Crystal record: Ca4AgAuO6 (C2/m)

Ca4AgAuO6 was derived from Ca2AgO3 (C2/m) by making a 1 + 1 superlattice of Ag and Au (001) planes (on the ordered crystal's own axes).

Method
Structure relaxed by r2SCAN in the program VASP. Also run on that structure: the hybrid HSE06 (VASP). Relaxed separately: PBEsol (VASP) and the machine-learned potential SevenNet-l3i5.

Computing times, on virtual CPUs of a shared Intel Xeon server
Method | k-points | One run
r2SCAN (VASP) | 7×7×5 | not given
r2SCAN (GPAW) | 7×7×5 | 17 min on 8 CPUs
PBEsol (VASP) | 7×7×5 | not given
OFR2 (VASP) | 7×7×5 | not given
HSE06 (VASP) | 8×8×6 | not given
SevenNet-l3i5 | n/a | under 1 s on 1 CPU
One run is the wall time to compute the 12-atom cell from scratch, at fixed geometry with those k-points, plus any analysis of its bands, orbitals and charges, which differs between methods. HSE06 (VASP) takes its exact exchange from every second k-point along each axis.

A machine-learned potential finds that this structure, once disturbed, distorts and gains at least 43 meV per atom. HSE06 tends to make a metal's bands too wide and its moments too large, so a GGA is often nearer to measurement. The density of states is a broadened average over interpolated bands, and can be 20% or more from the value at the Fermi level itself.

Properties
Property | Method and value
Formation energy (eV/atom) | r2SCAN gives −2.196, PBEsol gives −2.069, SevenNet-l3i5 gives −1.965
Volume per atom (Å³) | r2SCAN gives 13.73, PBEsol gives 13.45, SevenNet-l3i5 gives 14.27
Bulk modulus (GPa) | SevenNet-l3i5 gives 80
Density of states within 0.4 eV of E_F (states/eV per atom) | r2SCAN gives 0.13, HSE06 gives 0.08, PBEsol gives 0.13

It has no band gap in r2SCAN, and the states at the Fermi level are mainly O p and Ag d. It has none in HSE06 either.

Stability
At 0 K, SevenNet-l3i5 finds it unstable, with imaginary vibration in a supercell of 48 atoms (down to 452i cm⁻¹).

Structure
The crystal is monoclinic (C2/m). Its primitive cell in extended XYZ format, in Å:
12
Lattice="4.6516 0 0 -2.3258 5.1867 -0.062 0 1.3512 6.8123" pbc="T T T"
O 2.326 0 0
O 2.326 0.676 3.406
O 2.326 3.833 2.565
O 2.326 4.597 5.975
O 0 1.941 0.775
O 0 2.705 4.185
Ca 2.326 1.95 1.189
Ca 2.326 2.626 4.559
Ca 0 3.912 2.192
Ca 0 4.588 5.561
Au 0 0 0
Ag 0 0.676 3.406